Crystal record: Fe2CoNi3 (P-3m1)

The starting structure is that of Ni (Fm-3m), with 1/3 of the Ni replaced by Fe and 1/6 of the Ni replaced by Co in one ordered arrangement.

How was it computed?
The geometry is from PBEsol (our DFT code, 420 eV cutoff) under symmetry constraints. Single-point runs followed with the hybrid HSE06 (our DFT code) and r2SCAN+SOC (VASP).

Computing times, on virtual CPUs of a shared AMD EPYC server
Method | k-points | One run
PBEsol (our DFT code) | 19×19×3 | 77 s on 1 CPU
r2SCAN (VASP) | 19×19×3 | not given
r2SCAN-L (VASP) | 19×19×3 | not given
r2SCAN+SOC (VASP) | 19×19×3 | not given
HSE06 (our DFT code) | 18×18×3 | 75 s on 16 CPUs
PBEsol+DMFT (w2dynamics) | 16×16×4 | not given
One run is the wall time to compute the 6-atom cell from scratch, at fixed geometry with those k-points, plus any analysis of its bands, orbitals and charges, which differs between methods. DMFT's k-points and times are for primitive cells, which can have fewer atoms, and one run covers its bands and all the iterations of its loop.

HSE06 tends to make a metal's bands too wide and its moments too large, so a GGA is often nearer to measurement. The density of states is a broadened average over interpolated bands, and can be 20% or more from the value at the Fermi level itself. Bulk Fe2CoNi3 was computed with parallel spins. At its relaxed geometry under PBEsol, the lower of two antiparallel starts ends about 15 meV per magnetic atom higher, and no other order was tried.

Where are the atoms?
The crystal is trigonal (P-3m1). Its primitive cell in extended XYZ format, in Å:
6
Lattice="2.4608 0 0 -1.2304 2.1311 0 0 0 12.1654" pbc="T T T"
Fe 0 1.421 8.122
Fe 1.23 0.71 4.044
Co 0 0 0
Ni 0 1.421 2.008
Ni 1.23 0.71 10.157
Ni 0 0 6.083

What is known of its stability?
At 0 K, PBEsol finds no imaginary vibration at the zone centre.

What does the calculation predict?
Property | Method and value
Formation energy (eV/atom) | PBEsol gives 0.011
Spin moment per atom (μB) | PBEsol gives 1.41, HSE06 gives 1.70, r2SCAN+SOC gives 1.55
Volume per atom (Å³) | PBEsol gives 10.63
Bulk modulus (GPa) | PBEsol gives 213
Density of states at E_F (states/eV per atom) | PBEsol gives 1.00, HSE06 gives 0.50, r2SCAN+SOC gives 0.89
Shear modulus (GPa) | PBEsol gives 98

It has no band gap in PBEsol, and the states at the Fermi level are mainly Ni d, Fe d and Co d. It has none in HSE06 either. The force field EAM disagrees on the shear modulus, giving 59 GPa. Dynamical mean-field theory (PBEsol+DMFT in w2dynamics; U = 7.3 eV and J = 0.88 eV on Co d; U = 6.6 eV and J = 0.82 eV on Fe d; U = 8.5 eV and J = 0.93 eV on Ni d) describes the paramagnet at 600 K. Such results depend on U and J. The paramagnet is a metal whose quasiparticles are damped, so its mass enhancement is rough. It has a mass enhancement of 2.9 and unscreened d moments of up to 1.8 μB.